Computed properties of Ir7Sb (Fm-3m)

Ir7Sb was derived from Pt7Sb (Fm-3m) by replacing Pt by Ir.

How was it computed?
Structure relaxed by r2SCAN in the program VASP. Relaxed separately: PBEsol (VASP) and the machine-learned potential PET-OMat-S.

Computing times, on virtual CPUs of a shared Intel Xeon server
Method | k-points | One run
r2SCAN (VASP) | 8×8×8 | not given
r2SCAN (GPAW) | 8×8×8 | 97 s on 8 CPUs
PBEsol (VASP) | 8×8×8 | not given
rSCAN (VASP) | 8×8×8 | not given
PET-OMat-S | n/a | under 1 s on 1 CPU
One run is the wall time to compute the 8-atom cell from scratch, at fixed geometry with those k-points, plus any analysis of its bands, orbitals and charges, which differs between methods.

The density of states is a broadened average over interpolated bands, and can be 20% or more from the value at the Fermi level itself.

Where are the atoms?
The crystal is cubic (Fm-3m). Its primitive cell in fractional coordinates:
a, b, c = 5.525, 5.525, 5.525 Å; α, β, γ = 60°, 60°, 60°
Sb 0 0 0
Ir 0.5 0.5 0.5
Ir 0 0.5 0
Ir 0.5 0 0
Ir 0 0.5 0.5
Ir 0.5 0 0.5
Ir 0 0 0.5
Ir 0.5 0.5 0

What does the calculation predict?
Formation energy (eV/atom): r2SCAN gives 0.064, PBEsol gives 0.069, PET-OMat-S gives 0.078
Volume per atom (Å³): r2SCAN gives 14.91, PBEsol gives 14.71, PET-OMat-S gives 15.14
Bulk modulus (GPa): PBEsol gives 337, PET-OMat-S gives 298
Density of states at E_F (states/eV per atom): r2SCAN gives 0.76, PBEsol gives 0.78
Shear modulus (GPa): PBEsol gives 173, PET-OMat-S gives 154
Debye temperature from elasticity (K): PBEsol gives 391, PET-OMat-S gives 371

It has no band gap in r2SCAN, and the states at the Fermi level are mainly Ir d.

What is known of its stability?
At 0 K, PET-OMat-S finds no imaginary vibration in a supercell of 64 atoms. In r2SCAN it is unstable against its elements.